Relaxed structures: Al2O3

Biaxial strain was applied to Al2O3 in the (0001) plane. Positive strain is tensile. The atoms and the rest of the lattice relaxed, so that the only stress is the imposed one.

Al2O3 (R3m), relaxed in r2SCAN (VASP):
{"group": "R3m", "cell": {"a": 3.002, "c": 17.322}, "sites": [["Al", "3a", 0, 0, 0.5001], ["Al", "3a", 0, 0, 0.9998], ["O", "3a", 0, 0, 0.111], ["O", "3a", 0, 0, 0.6651], ["O", "3a", 0, 0, 0.8867]]}

Al2O3 (R3m), relaxed in PBEsol (GPAW):
{"group": "R3m", "cell": {"a": 3.03, "c": 17.356}, "sites": [["Al", "3a", 0, 0, 0.5002], ["Al", "3a", 0, 0, 0.9999], ["O", "3a", 0, 0, 0.1111], ["O", "3a", 0, 0, 0.6649], ["O", "3a", 0, 0, 0.8866]]}

Al2O3 (R3m), relaxed in WC (Quantum ESPRESSO):
{"group": "R3m", "cell": {"a": 3.024, "c": 17.354}, "sites": [["Al", "3a", 0, 0, 0.5002], ["Al", "3a", 0, 0, 0.9999], ["O", "3a", 0, 0, 0.111], ["O", "3a", 0, 0, 0.6649], ["O", "3a", 0, 0, 0.8867]]}

Al2O3 (R3m), relaxed in vdW-DF3-opt2 (Quantum ESPRESSO):
{"group": "R3m", "cell": {"a": 3.03, "c": 17.426}, "sites": [["Al", "3a", 0, 0, 0.0002], ["Al", "3a", 0, 0, 0.4999], ["O", "3a", 0, 0, 0.1133], ["O", "3a", 0, 0, 0.335], ["O", "3a", 0, 0, 0.889]]}

Al2O3 (R3m), relaxed in BLYP+D3(BJ) (SIESTA):
{"group": "R3m", "cell": {"a": 3.029, "c": 17.397}, "sites": [["Al", "3a", 0, 0, 0.0001], ["Al", "3a", 0, 0, 0.4998], ["O", "3a", 0, 0, 0.1132], ["O", "3a", 0, 0, 0.3351], ["O", "3a", 0, 0, 0.8892]]}

Al2O3 (R3m), -1.5% biaxial strain in the (0001) plane, relaxed in r2SCAN (VASP):
{"group": "R3m", "cell": {"a": 2.957, "c": 17.444}, "sites": [["Al", "3a", 0, 0, 0.4999], ["Al", "3a", 0, 0, 0.9999], ["O", "3a", 0, 0, 0.1108], ["O", "3a", 0, 0, 0.6652], ["O", "3a", 0, 0, 0.8869]]}

Al2O3 (R3m), -1.5% biaxial strain in the (0001) plane, relaxed in PBEsol (GPAW):
{"group": "R3m", "cell": {"a": 2.984, "c": 17.488}, "sites": [["Al", "3a", 0, 0, 0.5], ["Al", "3a", 0, 0, 0], ["O", "3a", 0, 0, 0.1108], ["O", "3a", 0, 0, 0.665], ["O", "3a", 0, 0, 0.8869]]}

Al2O3 (R3m), -1.5% biaxial strain in the (0001) plane, relaxed in WC (Quantum ESPRESSO):
{"group": "R3m", "cell": {"a": 2.978, "c": 17.483}, "sites": [["Al", "3a", 0, 0, 0.5], ["Al", "3a", 0, 0, 0], ["O", "3a", 0, 0, 0.1107], ["O", "3a", 0, 0, 0.665], ["O", "3a", 0, 0, 0.8869]]}

Al2O3 (R3m), -1.5% biaxial strain in the (0001) plane, relaxed in vdW-DF3-opt2 (Quantum ESPRESSO):
{"group": "R3m", "cell": {"a": 2.985, "c": 17.551}, "sites": [["Al", "3a", 0, 0, 0.0001], ["Al", "3a", 0, 0, 0.5], ["O", "3a", 0, 0, 0.113], ["O", "3a", 0, 0, 0.3349], ["O", "3a", 0, 0, 0.8893]]}

Al2O3 (R3m), -1.5% biaxial strain in the (0001) plane, relaxed in BLYP+D3(BJ) (SIESTA):
{"group": "R3m", "cell": {"a": 2.984, "c": 17.508}, "sites": [["Al", "3a", 0, 0, 0.4999], ["Al", "3a", 0, 0, 0.9999], ["O", "3a", 0, 0, 0.1129], ["O", "3a", 0, 0, 0.3351], ["O", "3a", 0, 0, 0.8895]]}

Al2O3 (R3m), +1.5% biaxial strain in the (0001) plane, relaxed in r2SCAN (VASP):
{"group": "R3m", "cell": {"a": 3.047, "c": 17.192}, "sites": [["Al", "3a", 0, 0, 0.5003], ["Al", "3a", 0, 0, 0.9997], ["O", "3a", 0, 0, 0.1113], ["O", "3a", 0, 0, 0.6649], ["O", "3a", 0, 0, 0.8864]]}

Al2O3 (R3m), +1.5% biaxial strain in the (0001) plane, relaxed in PBEsol (GPAW):
{"group": "R3m", "cell": {"a": 3.075, "c": 17.216}, "sites": [["Al", "3a", 0, 0, 0.5005], ["Al", "3a", 0, 0, 0.9998], ["O", "3a", 0, 0, 0.1114], ["O", "3a", 0, 0, 0.6647], ["O", "3a", 0, 0, 0.8863]]}

Al2O3 (R3m), +1.5% biaxial strain in the (0001) plane, relaxed in WC (Quantum ESPRESSO):
{"group": "R3m", "cell": {"a": 3.069, "c": 17.215}, "sites": [["Al", "3a", 0, 0, 0.5005], ["Al", "3a", 0, 0, 0.9998], ["O", "3a", 0, 0, 0.1113], ["O", "3a", 0, 0, 0.6647], ["O", "3a", 0, 0, 0.8863]]}

Al2O3 (R3m), +1.5% biaxial strain in the (0001) plane, relaxed in vdW-DF3-opt2 (Quantum ESPRESSO):
{"group": "R3m", "cell": {"a": 3.075, "c": 17.293}, "sites": [["Al", "3a", 0, 0, 0.0002], ["Al", "3a", 0, 0, 0.4996], ["O", "3a", 0, 0, 0.1136], ["O", "3a", 0, 0, 0.3352], ["O", "3a", 0, 0, 0.8887]]}

Al2O3 (R3m), +1.5% biaxial strain in the (0001) plane, relaxed in BLYP+D3(BJ) (SIESTA):
{"group": "R3m", "cell": {"a": 3.074, "c": 17.279}, "sites": [["Al", "3a", 0, 0, 0.0002], ["Al", "3a", 0, 0, 0.4995], ["O", "3a", 0, 0, 0.1135], ["O", "3a", 0, 0, 0.3353], ["O", "3a", 0, 0, 0.8889]]}

Al2O3 (R3m), +3% biaxial strain in the (0001) plane, relaxed in r2SCAN (VASP):
{"group": "R3m", "cell": {"a": 3.092, "c": 17.054}, "sites": [["Al", "3a", 0, 0, 0.5007], ["Al", "3a", 0, 0, 0.9997], ["O", "3a", 0, 0, 0.1115], ["O", "3a", 0, 0, 0.6647], ["O", "3a", 0, 0, 0.8861]]}

Al2O3 (R3m), +3% biaxial strain in the (0001) plane, relaxed in PBEsol (GPAW):
{"group": "R3m", "cell": {"a": 3.121, "c": 17.067}, "sites": [["Al", "3a", 0, 0, 0.5009], ["Al", "3a", 0, 0, 0.9998], ["O", "3a", 0, 0, 0.1117], ["O", "3a", 0, 0, 0.6643], ["O", "3a", 0, 0, 0.886]]}

Al2O3 (R3m), +3% biaxial strain in the (0001) plane, relaxed in WC (Quantum ESPRESSO):
{"group": "R3m", "cell": {"a": 3.114, "c": 17.068}, "sites": [["Al", "3a", 0, 0, 0.5009], ["Al", "3a", 0, 0, 0.9998], ["O", "3a", 0, 0, 0.1116], ["O", "3a", 0, 0, 0.6644], ["O", "3a", 0, 0, 0.886]]}

Al2O3 (R3m), +3% biaxial strain in the (0001) plane, relaxed in vdW-DF3-opt2 (Quantum ESPRESSO):
{"group": "R3m", "cell": {"a": 3.121, "c": 17.15}, "sites": [["Al", "3a", 0, 0, 0.5008], ["Al", "3a", 0, 0, 0.9998], ["O", "3a", 0, 0, 0.1116], ["O", "3a", 0, 0, 0.6645], ["O", "3a", 0, 0, 0.8861]]}

Al2O3 (R3m), +3% biaxial strain in the (0001) plane, relaxed in BLYP+D3(BJ) (SIESTA):
{"group": "R3m", "cell": {"a": 3.12, "c": 17.156}, "sites": [["Al", "3a", 0, 0, 0.0002], ["Al", "3a", 0, 0, 0.4992], ["O", "3a", 0, 0, 0.1138], ["O", "3a", 0, 0, 0.3355], ["O", "3a", 0, 0, 0.8886]]}

Al2O3 (R3m), +3% biaxial strain in the (0001) plane, other dimensions held, relaxed in r2SCAN (VASP):
{"group": "R3m", "cell": {"a": 3.092, "c": 17.322}, "sites": [["Al", "3a", 0, 0, 0.5005], ["Al", "3a", 0, 0, 0.9998], ["O", "3a", 0, 0, 0.1114], ["O", "3a", 0, 0, 0.6648], ["O", "3a", 0, 0, 0.8862]]}

Al2O3 (R3m), +3% biaxial strain in the (0001) plane, other dimensions held, relaxed in PBEsol (GPAW):
{"group": "R3m", "cell": {"a": 3.121, "c": 17.356}, "sites": [["Al", "3a", 0, 0, 0.5007], ["Al", "3a", 0, 0, 0.9999], ["O", "3a", 0, 0, 0.1115], ["O", "3a", 0, 0, 0.6645], ["O", "3a", 0, 0, 0.8861]]}

Al2O3 (R3m), +3% biaxial strain in the (0001) plane, other dimensions held, relaxed in WC (Quantum ESPRESSO):
{"group": "R3m", "cell": {"a": 3.114, "c": 17.354}, "sites": [["Al", "3a", 0, 0, 0.5006], ["Al", "3a", 0, 0, 0.9999], ["O", "3a", 0, 0, 0.1115], ["O", "3a", 0, 0, 0.6646], ["O", "3a", 0, 0, 0.8861]]}

Al2O3 (R3m), +3% biaxial strain in the (0001) plane, other dimensions held, relaxed in vdW-DF3-opt2 (Quantum ESPRESSO):
{"group": "R3m", "cell": {"a": 3.121, "c": 17.426}, "sites": [["Al", "3a", 0, 0, 0.5005], ["Al", "3a", 0, 0, 0.9999], ["O", "3a", 0, 0, 0.1114], ["O", "3a", 0, 0, 0.6647], ["O", "3a", 0, 0, 0.8862]]}

Al2O3 (R3m), +3% biaxial strain in the (0001) plane, other dimensions held, relaxed in BLYP+D3(BJ) (SIESTA):
{"group": "R3m", "cell": {"a": 3.12, "c": 17.397}, "sites": [["Al", "3a", 0, 0, 0.0001], ["Al", "3a", 0, 0, 0.4994], ["O", "3a", 0, 0, 0.1137], ["O", "3a", 0, 0, 0.3353], ["O", "3a", 0, 0, 0.8887]]}
